Monoclinic CaAu2P from first principles

The starting structure is a calculated one from the Alexandria database (agm003170157).

We optimised the atoms and lattice with plane-wave PBEsol in our DFT code, keeping the symmetry. For comparison we relaxed it with the hybrid HSE06 (our DFT code).

Computing times, on virtual CPUs of a shared AMD EPYC server
Method | k-points | One run
PBEsol (our DFT code) | 9×9×9 | 58 s on 1 CPU
r2SCAN (our DFT code) | 9×9×9 | 62 s on 1 CPU
TM (VASP) | 9×9×9 | not given
HISS (our DFT code) | 7×7×7 | 2.1 min on 2 CPUs
HSE06 (our DFT code) | 7×7×7 | 1.7 min on 2 CPUs
One run is the wall time to compute the 4-atom cell from scratch, at fixed geometry with those k-points, plus any analysis of its bands, orbitals and charges, which differs between methods.

The formation energy's elemental references include orthorhombic P. The plasma energy is the unscreened one, from the bands' slopes on the Fermi surface, which was sampled on a fine grid of its own, and not on the k-mesh. It is not the plasmon's energy, which is shifted by transitions between bands. Among metals that have been measured, Drude fits to optical data mostly come within 10% of such values for simple and noble metals. They are up to about 40% lower for transition metals and their compounds, and lower still for strongly correlated ones. The mean over directions is a root mean square. Spin-orbit coupling can matter with Au: in tests on metals with 5d elements, it lowered the plasma energy by 5% typically and 17% at most. The product ρλ of resistivity and mean free path follows from the Fermi surface alone, which was sampled on a fine grid of its own, and not on the k-mesh. It assumes one mean free path λ for all electrons, and gives neither ρ nor λ by itself. The smaller it is, the less resistivity a thin film's or wire's surfaces add. As a guide to real films it is rough: among metals that have been measured, fits to resistivity against thickness match it for some, and are larger for most, at times tenfold. The mean over directions is a harmonic one. Spin-orbit coupling can matter with Au: in tests on W and Pt, it raised ρλ by 10 to 25%. HSE06 tends to make a metal's bands too wide and its moments too large, so a GGA is often nearer to measurement.

The crystal is monoclinic, Cm (No. 8), with a = 9.942 Å, b = 4.296 Å, c = 4.298 Å, β = 112.3°. Its sites are P 2a (0.750, 0, 0.234); Ca 2a (0.000, 0, 0.988); Au 2a (0.351, 0, 0.356), 2a (0.647, 0, 0.645).

Property | Method and value
Formation energy (eV/atom) | PBEsol gives −0.615, HSE06 gives −0.608
Volume per atom (Å³) | PBEsol gives 21.23, HSE06 gives 21.90
Drude plasma energy (mean over directions), in eV | PBEsol gives 3.48
Resistivity times mean free path, ρλ (mean over directions), in 10⁻¹⁶ Ω m² | PBEsol gives 19.9

It has no band gap in PBEsol. It has none in HISS or HSE06 either.

At 0 K, PBEsol finds an imaginary vibration in a supercell of 144 atoms, which may only come from too few k-points.